Relaxed structures: Zr2AlN

Films of Zr2AlN with (11-20) faces were cut to different thicknesses. Each has the bulk's composition, and bare surfaces. Indices refer to the conventional cell of the ordered crystal (R-3m). The in-plane lattice was held at the bulk's, and all atoms relaxed.

Zr2AlN (R-3m), relaxed in r2SCAN+rVV10:
{"group": "R-3m", "cell": {"a": 3.229, "c": 21.678}, "sites": [["Al", "3a", 0, 0, 0], ["N", "3b", 0, 0, 0.5], ["Zr", "6c", 0, 0, 0.2259]]}

The (11-20) surface of Zr2AlN (R-3m), 4.8 Å film, relaxed in r2SCAN:
12
Lattice="7.4739 -0.0072 0 -1.3964 5.4294 0 0 0 16.2112" pbc="T T F"
Zr 2.185 1.412 6.541
Zr 3.893 4.01 6.541
N 3.737 -0.004 6.58
Al -0.698 2.715 6.676
Al 0 0 8.106
Zr 4.768 1.197 8.106
N 3.039 2.711 8.106
Zr 1.31 4.225 8.106
Al -0.698 2.715 9.535
N 3.737 -0.004 9.631
Zr 2.185 1.412 9.67
Zr 3.893 4.01 9.67

The (11-20) surface of Zr2AlN (R-3m), 4.8 Å film, relaxed in PBEsol:
12
Lattice="7.4429 0 0 -1.3854 5.3867 0 0 0 16.2112" pbc="T T F"
N 3.721 0 6.582
Zr 2.177 1.406 6.563
Zr 3.88 3.981 6.563
Al -0.693 2.693 6.676
Al 0 0 8.106
Zr 4.737 1.201 8.106
N 3.029 2.693 8.106
Zr 1.32 4.185 8.106
Al -0.693 2.693 9.535
N 3.721 0 9.629
Zr 2.177 1.406 9.648
Zr 3.88 3.981 9.648

The (11-20) surface of Zr2AlN (R-3m), 4.8 Å film, relaxed in r2SCAN+rVV10:
12
Lattice="7.4626 -0.0057 0 -1.3932 5.4168 0 0 0 16.2112" pbc="T T F"
Zr 2.179 1.41 6.54
Zr 3.89 4.002 6.54
N 3.731 -0.003 6.582
Al -0.697 2.708 6.672
Al 0 0 8.106
Zr 4.76 1.198 8.106
N 3.035 2.706 8.106
Zr 1.309 4.213 8.106
Al -0.697 2.708 9.539
N 3.731 -0.003 9.629
Zr 2.179 1.41 9.672
Zr 3.89 4.002 9.672

The (11-20) surface of Zr2AlN (R-3m), 6.4 Å film, relaxed in r2SCAN:
16
Lattice="7.4739 -0.0072 0 -1.3964 5.4294 0 0 0 17.8168" pbc="T T F"
Zr 2.175 1.409 6.482
Zr 3.903 4.013 6.482
N 3.737 -0.004 6.605
Al -0.698 2.715 6.862
Al 0 0 7.985
N 3.039 2.711 8.01
Zr 4.728 1.195 8.123
Zr 1.349 4.227 8.123
Zr 2.047 1.512 9.694
Zr 4.03 3.91 9.694
N 3.737 -0.004 9.807
Al -0.698 2.715 9.832
Al 0 0 10.954
N 3.039 2.711 11.212
Zr 4.601 1.298 11.335
Zr 1.477 4.124 11.335

The (11-20) surface of Zr2AlN (R-3m), 6.4 Å film, relaxed in PBEsol:
16
Lattice="7.4429 0 0 -1.3854 5.3867 0 0 0 17.8168" pbc="T T F"
Zr 2.166 1.399 6.515
Zr 3.892 3.988 6.515
N 3.721 0 6.611
Al -0.693 2.693 6.847
Al 0 0 7.996
N 3.029 2.693 8.027
Zr 4.703 1.194 8.13
Zr 1.354 4.192 8.13
Zr 2.047 1.499 9.687
Zr 4.011 3.888 9.687
N 3.721 0 9.789
Al -0.693 2.693 9.821
Al 0 0 10.97
N 3.029 2.693 11.206
Zr 4.584 1.294 11.302
Zr 1.473 4.092 11.302

The (11-20) surface of Zr2AlN (R-3m), 6.4 Å film, relaxed in r2SCAN+rVV10:
16
Lattice="7.4626 -0.0057 0 -1.3932 5.4168 0 0 0 17.8168" pbc="T T F"
Zr 2.17 1.406 6.481
Zr 3.899 4.005 6.481
N 3.731 -0.003 6.609
Al -0.697 2.708 6.857
Al 0 0 7.986
N 3.035 2.706 8.011
Zr 4.722 1.195 8.125
Zr 1.347 4.216 8.125
Zr 2.044 1.508 9.692
Zr 4.026 3.903 9.692
N 3.731 -0.003 9.806
Al -0.697 2.708 9.831
Al 0 0 10.96
N 3.035 2.706 11.208
Zr 4.596 1.297 11.335
Zr 1.474 4.114 11.335

The (11-20) surface of Zr2AlN (R-3m), 8.0 Å film, relaxed in r2SCAN:
20
Lattice="7.4739 -0.0072 0 -1.3964 5.4294 0 0 0 19.4224" pbc="T T F"
Zr 2.15 1.396 6.509
Zr 3.928 4.026 6.509
N 3.737 -0.004 6.584
Al -0.698 2.715 6.684
Al 0 0 8.029
N 3.039 2.711 8.032
Zr 4.745 1.221 8.065
Zr 1.332 4.201 8.065
N 3.737 -0.004 9.711
Zr 2.075 1.502 9.711
Al -0.698 2.715 9.711
Zr 4.003 3.92 9.711
Al 0 0 11.394
Zr 4.745 1.221 11.357
N 3.039 2.711 11.39
Zr 1.332 4.201 11.357
Al -0.698 2.715 12.739
N 3.737 -0.004 12.839
Zr 2.15 1.396 12.914
Zr 3.928 4.026 12.914

The (11-20) surface of Zr2AlN (R-3m), 8.0 Å film, relaxed in PBEsol:
20
Lattice="7.4429 0 0 -1.3854 5.3867 0 0 0 19.4224" pbc="T T F"
Zr 2.142 1.389 6.544
Zr 3.915 3.998 6.544
N 3.721 0 6.597
Al -0.693 2.693 6.692
N 3.029 2.693 8.049
Al 0 0 8.054
Zr 4.717 1.22 8.078
Zr 1.341 4.167 8.078
N 3.721 0 9.711
Zr 2.075 1.496 9.711
Al -0.693 2.693 9.711
Zr 3.982 3.89 9.711
Zr 4.717 1.22 11.344
Zr 1.341 4.167 11.344
Al 0 0 11.368
N 3.029 2.693 11.373
Al -0.693 2.693 12.73
N 3.721 0 12.825
Zr 2.142 1.389 12.879
Zr 3.915 3.998 12.879

The (11-20) surface of Zr2AlN (R-3m), 8.0 Å film, relaxed in r2SCAN+rVV10:
20
Lattice="7.4626 -0.0057 0 -1.3932 5.4168 0 0 0 19.4224" pbc="T T F"
Zr 2.144 1.393 6.51
Zr 3.925 4.019 6.51
N 3.731 -0.003 6.589
Al -0.697 2.708 6.679
Al 0 0 8.034
N 3.035 2.706 8.033
Zr 4.739 1.221 8.069
Zr 1.33 4.19 8.069
N 3.731 -0.003 9.711
Zr 2.07 1.499 9.711
Al -0.697 2.708 9.711
Zr 3.999 3.912 9.711
Al 0 0 11.388
Zr 4.739 1.221 11.353
N 3.035 2.706 11.389
Zr 1.33 4.19 11.353
Al -0.697 2.708 12.744
N 3.731 -0.003 12.833
Zr 2.144 1.393 12.912
Zr 3.925 4.019 12.912

The (11-20) surface of Zr2AlN (R-3m), 9.6 Å film, relaxed in r2SCAN:
24
Lattice="7.4739 -0.0072 0 -1.3964 5.4294 0 0 0 21.0281" pbc="T T F"
Zr 2.166 1.408 6.495
Zr 3.912 4.014 6.495
N 3.737 -0.004 6.593
Al -0.698 2.715 6.698
Al 0 0 7.932
N 3.039 2.711 8.024
Zr 4.755 1.217 8.075
Zr 1.322 4.205 8.075
N 3.737 -0.004 9.73
Zr 2.052 1.501 9.674
Zr 4.026 3.921 9.674
Al -0.698 2.715 9.76
Al 0 0 11.268
N 3.039 2.711 11.298
Zr 4.724 1.207 11.354
Zr 1.354 4.216 11.354
N 3.737 -0.004 13.004
Zr 2.021 1.49 12.953
Zr 4.057 3.932 12.953
Al -0.698 2.715 13.096
Al 0 0 14.33
N 3.039 2.711 14.435
Zr 4.61 1.299 14.533
Zr 1.468 4.123 14.533

The (11-20) surface of Zr2AlN (R-3m), 9.6 Å film, relaxed in PBEsol:
24
Lattice="7.4429 0 0 -1.3854 5.3867 0 0 0 21.0281" pbc="T T F"
Zr 2.158 1.399 6.536
Zr 3.899 3.987 6.536
N 3.721 0 6.614
Al -0.693 2.693 6.712
Al 0 0 7.971
N 3.029 2.693 8.046
Zr 4.726 1.218 8.095
Zr 1.331 4.169 8.095
N 3.721 0 9.732
Zr 2.054 1.495 9.678
Zr 4.003 3.892 9.678
Al -0.693 2.693 9.779
Al 0 0 11.249
N 3.029 2.693 11.296
Zr 4.696 1.199 11.35
Zr 1.362 4.188 11.35
Zr 2.024 1.475 12.933
Zr 4.033 3.911 12.933
N 3.721 0 12.982
Al -0.693 2.693 13.057
Al 0 0 14.316
N 3.029 2.693 14.414
Zr 4.592 1.294 14.492
Zr 1.466 4.093 14.492

The (11-20) surface of Zr2AlN (R-3m), 9.6 Å film, relaxed in r2SCAN+rVV10:
24
Lattice="7.4626 -0.0057 0 -1.3932 5.4168 0 0 0 21.0281" pbc="T T F"
Zr 2.16 1.404 6.498
Zr 3.909 4.007 6.498
N 3.731 -0.003 6.6
Al -0.697 2.708 6.696
Al 0 0 7.943
N 3.035 2.706 8.026
Zr 4.749 1.217 8.081
Zr 1.32 4.194 8.081
N 3.731 -0.003 9.73
Zr 2.048 1.498 9.676
Zr 4.021 3.913 9.676
Al -0.697 2.708 9.765
Al 0 0 11.263
N 3.035 2.706 11.298
Zr 4.718 1.205 11.352
Zr 1.351 4.206 11.352
Zr 2.017 1.486 12.947
Zr 4.052 3.925 12.947
N 3.731 -0.003 13.002
Al -0.697 2.708 13.085
Al 0 0 14.332
N 3.035 2.706 14.428
Zr 4.606 1.299 14.53
Zr 1.463 4.112 14.53
